Relaxed structures: BiAlO3

In BiAlO3, a fraction x of the Al atoms was replaced by La. Every composition used one cell of 10 atoms with 2 of these sites, and the atoms and the lattice relaxed.

Bi2LaAlO6 (R3), relaxed in HSE06 (VASP):
{"group": "R3", "cell": {"a": 5.866, "c": 14.635}, "sites": [["Al", "3a", 0, 0, 0.7182], ["Bi", "3a", 0, 0, 0.0146], ["Bi", "3a", 0, 0, 0.5125], ["La", "3a", 0, 0, 0.2347], ["O", "9b", 0.0061, 0.5805, 0.4459], ["O", "9b", 0.0993, 0.4011, 0.2917]]}

BiLaO3 (R3c), relaxed in HSE06 (VASP):
{"group": "R3c", "cell": {"a": 6.341, "c": 15.211}, "sites": [["Bi", "6a", 0, 0, 0.4787], ["La", "6a", 0, 0, 0.263], ["O", "18b", 0.0244, 0.2733, 0.3873]]}

BiLaO3 (R3c), relaxed in r2SCAN (VASP):
{"group": "R3c", "cell": {"a": 6.324, "c": 14.749}, "sites": [["Bi", "6a", 0, 0, 0.4848], ["La", "6a", 0, 0, 0.2595], ["O", "18b", 0.0112, 0.2707, 0.3864]]}
